Relaxed structures: MgZn4S4Se

Films of MgZn4S4Se with (100) faces were cut to different thicknesses. Each has the bulk's composition, and bare surfaces. Indices refer to the conventional cell of the ordered crystal (Imm2). On the tetragonal axes of the simpler crystal in which Mg and Zn aren't told apart, (100) is of the type {100}. The in-plane lattice was held at the bulk's, and all atoms relaxed.

MgZn4S4Se (Imm2), relaxed in HSE06:
{"group": "Imm2", "cell": {"a": 3.907, "b": 3.908, "c": 27.657}, "sites": [["Mg", "2a", 0, 0, 0.9022], ["S", "2b", 0, 0.5, 0.0509], ["S", "2b", 0, 0.5, 0.4548], ["S", "2b", 0, 0.5, 0.6468], ["S", "2b", 0, 0.5, 0.8495], ["Se", "2b", 0, 0.5, 0.2481], ["Zn", "2a", 0, 0, 0.0988], ["Zn", "2a", 0, 0, 0.3013], ["Zn", "2a", 0, 0, 0.5029], ["Zn", "2a", 0, 0, 0.6949]]}

The (100) surface of MgZn4S4Se (Imm2), 3.9 Å film, relaxed in HSE06:
20
Lattice="3.9079 0 0 0 27.6573 0 0 0 14.9317" pbc="T T F"
Se 0 6.537 5.987
S 0 18.11 6.11
S 0 12.152 6.362
S 0 23.124 6.664
S 0 1.234 6.761
Mg 1.954 17.02 6.841
Zn 1.954 5.703 7.084
Zn 1.954 11.2 7.056
Zn 1.954 0.242 7.387
Zn 1.954 22.221 7.439
Zn 0 8.392 7.493
Zn 0 14.071 7.545
Zn 0 19.532 7.847
Zn 0 25.028 7.876
Mg 0 3.192 8.09
S 1.954 15.062 8.171
S 1.954 9.296 8.267
S 1.954 25.98 8.57
S 1.954 4.282 8.822
Se 1.954 20.366 8.945

The (100) surface of MgZn4S4Se (Imm2), 3.9 Å film, relaxed in PBEsol:
20
Lattice="3.8654 0 0 0 27.3963 0 0 0 14.9317" pbc="T T F"
Se 0 6.458 6
S 0 17.931 6.091
S 0 12.06 6.491
S 0 1.243 6.618
S 0 22.869 6.627
Mg 1.933 16.875 6.935
Zn 1.933 5.652 7.128
Zn 1.933 11.098 7.167
Zn 1.933 0.264 7.263
Zn 1.933 21.987 7.424
Zn 0 8.288 7.507
Zn 0 13.962 7.669
Zn 0 19.35 7.804
Zn 0 24.796 7.764
Mg 0 3.177 7.997
S 1.933 9.171 8.305
S 1.933 14.941 8.314
S 1.933 25.758 8.44
S 1.933 4.232 8.84
Se 1.933 20.156 8.931

The (100) surface of MgZn4S4Se (Imm2), 3.9 Å film, relaxed in r2SCAN:
20
Lattice="3.8868 0 0 0 27.5219 0 0 0 14.9317" pbc="T T F"
Se 0 6.522 5.888
S 0 18.154 6.129
S 0 12.018 6.522
S 0 22.888 6.602
S 0 1.268 6.827
Mg 1.943 17.033 6.838
Zn 1.943 5.723 7.01
Zn 1.943 11.069 7.203
Zn 1.943 0.253 7.39
Zn 1.943 22.039 7.435
Zn 0 8.279 7.496
Zn 0 14.014 7.541
Zn 0 24.83 7.729
Zn 0 19.484 7.922
Mg 0 3.272 8.094
S 1.943 15.029 8.104
S 1.943 9.127 8.33
S 1.943 25.779 8.409
S 1.943 4.393 8.803
Se 1.943 20.283 9.043

The (100) surface of MgZn4S4Se (Imm2), 5.8 Å film, relaxed in HSE06:
30
Lattice="3.9079 0 0 0 27.6573 0 0 0 16.8635" pbc="T T F"
Se 0 6.982 6.278
S 0 1.225 6.388
S 0 12.365 6.404
S 0 17.92 6.395
S 0 23.538 6.406
Mg 1.954 16.68 6.739
Zn 1.954 22.443 6.827
Zn 1.954 0.149 6.852
Zn 1.954 5.769 6.861
Zn 1.954 11.289 6.855
Mg 0 2.584 8.432
S 1.954 4.077 8.432
Zn 0 8.22 8.432
S 1.954 9.591 8.432
Zn 0 13.588 8.432
S 1.954 14.938 8.432
Zn 0 19.097 8.432
Se 1.954 20.62 8.432
Zn 0 24.744 8.432
S 1.954 26.11 8.432
Zn 1.954 0.149 10.012
Zn 1.954 5.769 10.002
Zn 1.954 11.289 10.008
Zn 1.954 22.443 10.036
Mg 1.954 16.68 10.125
S 0 1.225 10.476
S 0 12.365 10.459
S 0 17.92 10.468
S 0 23.538 10.458
Se 0 6.982 10.585

The (100) surface of MgZn4S4Se (Imm2), 5.8 Å film, relaxed in PBEsol:
30
Lattice="3.8654 0 0 0 27.3963 0 0 0 16.8635" pbc="T T F"
Se 0 6.948 6.286
S 0 1.188 6.384
S 0 12.256 6.408
S 0 17.789 6.387
S 0 23.315 6.412
Mg 1.933 16.519 6.752
Zn 1.933 0.137 6.903
Zn 1.933 5.753 6.912
Zn 1.933 11.199 6.902
Zn 1.933 22.237 6.878
Mg 0 2.538 8.432
S 1.933 4.053 8.432
Zn 0 8.14 8.432
S 1.933 9.494 8.432
Zn 0 13.433 8.432
S 1.933 14.765 8.432
Zn 0 18.892 8.432
Se 1.933 20.404 8.432
Zn 0 24.477 8.432
S 1.933 25.825 8.432
Zn 1.933 0.137 9.96
Zn 1.933 5.753 9.952
Zn 1.933 11.199 9.962
Zn 1.933 22.237 9.986
Mg 1.933 16.519 10.111
S 0 1.188 10.48
S 0 12.256 10.455
S 0 17.789 10.476
S 0 23.315 10.452
Se 0 6.948 10.578

The (100) surface of MgZn4S4Se (Imm2), 5.8 Å film, relaxed in r2SCAN:
30
Lattice="3.8868 0 0 0 27.5219 0 0 0 16.8635" pbc="T T F"
Se 0 6.962 6.285
S 0 1.202 6.392
S 0 12.303 6.408
S 0 17.845 6.396
S 0 23.42 6.411
Mg 1.943 16.591 6.736
Zn 1.943 0.142 6.88
Zn 1.943 5.766 6.889
Zn 1.943 11.242 6.879
Zn 1.943 22.34 6.855
Mg 0 2.568 8.432
S 1.943 4.07 8.432
Zn 0 8.183 8.432
S 1.943 9.543 8.432
Zn 0 13.509 8.432
S 1.943 14.85 8.432
Zn 0 18.994 8.432
Se 1.943 20.512 8.432
Zn 0 24.607 8.432
S 1.943 25.963 8.432
Zn 1.943 0.142 9.984
Zn 1.943 5.766 9.974
Zn 1.943 11.242 9.984
Zn 1.943 22.34 10.008
Mg 1.943 16.591 10.128
S 0 1.202 10.471
S 0 12.303 10.455
S 0 17.845 10.468
S 0 23.42 10.452
Se 0 6.962 10.579

The (100) surface of MgZn4S4Se (Imm2), 7.7 Å film, relaxed in HSE06:
40
Lattice="3.9079 0 0 0 27.6573 0 0 0 18.7952" pbc="T T F"
S 0 1.21 6.297
Se 0 6.961 6.295
S 0 17.907 6.303
S 0 23.557 6.302
S 0 12.383 6.459
Mg 1.954 16.726 6.847
Zn 1.954 22.501 6.811
Zn 1.954 0.18 6.857
Zn 1.954 5.816 7.033
Zn 1.954 11.346 7.017
Zn 0 19.204 8.201
Mg 0 2.637 8.252
Zn 0 8.297 8.335
Zn 0 24.809 8.253
Zn 0 13.665 8.399
Se 1.954 20.685 8.392
S 1.954 26.141 8.413
S 1.954 4.083 8.527
S 1.954 9.632 8.54
S 1.954 15.003 8.522
S 0 1.174 10.273
S 0 17.912 10.268
S 0 23.461 10.255
Se 0 6.856 10.404
S 0 12.312 10.383
Zn 1.954 27.493 10.396
Zn 1.954 10.98 10.543
Mg 1.954 16.466 10.543
Zn 1.954 22.126 10.46
Zn 1.954 5.376 10.595
Zn 0 19.645 11.762
Zn 0 25.175 11.778
Mg 0 2.898 11.948
Zn 0 14.009 11.938
Zn 0 8.672 11.984
S 1.954 26.212 12.336
S 1.954 4.078 12.492
S 1.954 9.728 12.494
S 1.954 15.039 12.498
Se 1.954 20.789 12.5

The (100) surface of MgZn4S4Se (Imm2), 7.7 Å film, relaxed in PBEsol:
40
Lattice="3.8654 0 0 0 27.3963 0 0 0 18.7952" pbc="T T F"
S 0 1.151 6.283
Se 0 6.905 6.301
S 0 17.79 6.313
S 0 23.343 6.33
S 0 12.278 6.475
Zn 1.933 0.154 6.904
Mg 1.933 16.596 6.913
Zn 1.933 22.309 6.88
Zn 1.933 5.789 7.083
Zn 1.933 11.262 7.068
Mg 0 2.592 8.228
Zn 0 19.027 8.221
Zn 0 8.216 8.332
Zn 0 24.551 8.282
Zn 0 13.517 8.416
Se 1.933 20.495 8.425
S 1.933 25.867 8.435
S 1.933 4.055 8.539
S 1.933 9.533 8.538
S 1.933 14.835 8.55
S 0 1.137 10.245
S 0 17.753 10.256
S 0 23.231 10.258
Se 0 6.796 10.371
S 0 12.169 10.361
Zn 1.933 27.215 10.379
Zn 1.933 10.853 10.513
Zn 1.933 21.914 10.464
Zn 1.933 5.329 10.575
Mg 1.933 16.291 10.568
Zn 0 19.487 11.712
Zn 0 24.96 11.727
Mg 0 2.898 11.882
Zn 0 8.611 11.915
Zn 0 13.853 11.891
S 1.933 25.977 12.32
S 1.933 4.092 12.482
S 1.933 9.645 12.466
S 1.933 14.849 12.512
Se 1.933 20.604 12.494

The (100) surface of MgZn4S4Se (Imm2), 7.7 Å film, relaxed in r2SCAN:
40
Lattice="3.8868 0 0 0 27.5219 0 0 0 18.7952" pbc="T T F"
S 0 1.174 6.296
Se 0 6.936 6.3
S 0 17.843 6.316
S 0 23.444 6.319
S 0 12.325 6.47
Zn 1.943 22.404 6.848
Zn 1.943 0.164 6.879
Mg 1.943 16.649 6.862
Zn 1.943 11.302 7.042
Zn 1.943 5.809 7.053
Mg 0 2.617 8.241
Zn 0 19.112 8.217
Zn 0 8.257 8.336
Zn 0 24.676 8.268
Zn 0 13.587 8.409
Se 1.943 20.587 8.405
S 1.943 25.998 8.422
S 1.943 4.072 8.521
S 1.943 9.582 8.537
S 1.943 14.918 8.532
S 0 1.157 10.263
S 0 17.833 10.274
S 0 23.343 10.258
Se 0 6.826 10.391
S 0 12.237 10.373
Zn 1.943 27.348 10.386
Zn 1.943 10.915 10.527
Zn 1.943 22.018 10.459
Zn 1.943 5.351 10.578
Mg 1.943 16.378 10.554
Zn 0 19.57 11.742
Zn 0 25.063 11.753
Mg 0 2.888 11.933
Zn 0 8.643 11.947
Zn 0 13.925 11.916
S 1.943 26.086 12.325
S 1.943 4.082 12.479
S 1.943 9.683 12.476
S 1.943 14.935 12.499
Se 1.943 20.697 12.496
